Ag2AuBr3 (P-3m1)

The starting structure is that of AgBr (Fm-3m), with 1/3 of the Ag replaced by Au in one ordered arrangement.

How was it computed?
PBEsol: plane-wave DFT (our DFT code), gave the structure
PET-OMat-S: machine-learned potential, relaxed for itself
r2SCAN+D3(BJ)-ATM: meta-GGA DFT (our DFT code), at the PBEsol geometry

Computing times, on virtual CPUs of a shared Intel Xeon (Granite Rapids) server
Method | k-points | One run
PBEsol (our DFT code) | 10×10×4 | 38 s on 1 CPU
r2SCAN+D3(BJ)-ATM (our DFT code) | 10×10×4 | 2.5 min on 1 CPU
PET-OMat-S | n/a | under 1 s on 1 CPU
One run is the wall time to compute the 6-atom cell from scratch, at fixed geometry with those k-points, plus any analysis of its bands, orbitals and charges, which differs between methods.

A machine-learned potential finds that this structure, once disturbed, distorts and gains at least 105 meV per atom. The density of states is a broadened average over interpolated bands, and can be 20% or more from the value at the Fermi level itself. The orbitals' densities at the program's own Fermi level add up to more than the PBEsol density of states. Two such values in three are over 10% too low, and some by half. The formation energy's elemental references include the Br2 molecule.

Where are the atoms?
The crystal is trigonal, P-3m1 (No. 164), with a = 4.029 Å, c = 9.719 Å. Its sites are Br 1b (0, 0, 1/2), 2d (2/3, 1/3, 0.165); Ag 2d (1/3, 2/3, 0.332); Au 1a (0, 0, 0).

What does the calculation predict?
Method | Band gap (eV) | Formation energy (eV/atom) | Volume per atom (Å³) | Density of states at E_F (states/eV per atom)
PBEsol | 0.00 | −0.193 | 22.77 | 0.05
PET-OMat-S | n/a | −0.247 | 24.73 | n/a
r2SCAN+D3(BJ)-ATM | 0.42 | n/a | n/a | n/a

It has no band gap in PBEsol, and the states at the Fermi level are mainly Br p and Au d. Local-orbital PBEsol in the program SIESTA has no result, as it relaxes the parent to another structure.

What is known of its stability?
At 0 K, PET-OMat-S finds it unstable, with imaginary vibration at the zone centre (down to 56i cm⁻¹).